Computed properties of Cu2SiSeS3 (P1)

Cu2SiSeS3 was derived from Hg2SiS4 (I-4) by replacing 25% of the S by Se in an ordered pattern, then replacing Hg by Cu.

The geometry is from r2SCAN (our DFT code, 500 eV cutoff). Values from PBEsol (our DFT code) and the machine-learned potential PET-OMAD-S follow a separate relaxation.

Computing times, on virtual CPUs of a shared AMD EPYC server
Method | k-points | One run
r2SCAN (our DFT code) | 8×8×10 | 3.7 min on 2 CPUs
PBEsol (our DFT code) | 8×8×10 | 3.6 min on 1 CPU
HSE06 (VASP) | 4×4×6 | not given
PET-OMAD-S | n/a | under 1 s on 1 CPU
One run is the wall time to compute the 7-atom cell from scratch, at fixed geometry with those k-points, plus any analysis of its bands, orbitals and charges, which differs between methods.

The formation energy's elemental references include the S8 molecule. The density of states is a broadened average over interpolated bands, and can be 20% or more from the value at the Fermi level itself.

Formation energy (eV/atom): r2SCAN gives −0.401, PBEsol gives −0.336, PET-OMAD-S gives −0.338
Volume per atom (Å³): r2SCAN gives 19.51, PBEsol gives 18.63, PET-OMAD-S gives 18.64
Bulk modulus (GPa): PET-OMAD-S gives 46
Density of states at E_F (states/eV per atom): r2SCAN gives 0.83, PBEsol gives 0.77

It has no band gap in r2SCAN, and the states at the Fermi level are mainly S p and Cu d. The hybrid HSE06 in our DFT code has no result, as it relaxes the crystal to another structure.

At 0 K, r2SCAN finds no imaginary vibration at the zone centre.

The crystal is triclinic (P1). Its primitive cell in JSON:
{"lattice_angstrom": [[-2.5886, 2.5631, 5.269], [2.5345, -2.6195, 5.27], [2.528, 2.5586, -5.2983]], "species": ["Si", "Se", "S", "S", "S", "Cu", "Cu"], "fractional": [[0.5046, 0.4933, 0.0033], [0.4035, 0.8915, 0.0336], [0.13, 0.1414, 0.5196], [0.8535, 0.3718, 0.9867], [0.6221, 0.6059, 0.4765], [0.9912, 0.0028, 0.0027], [0.2452, 0.7433, 0.4775]]}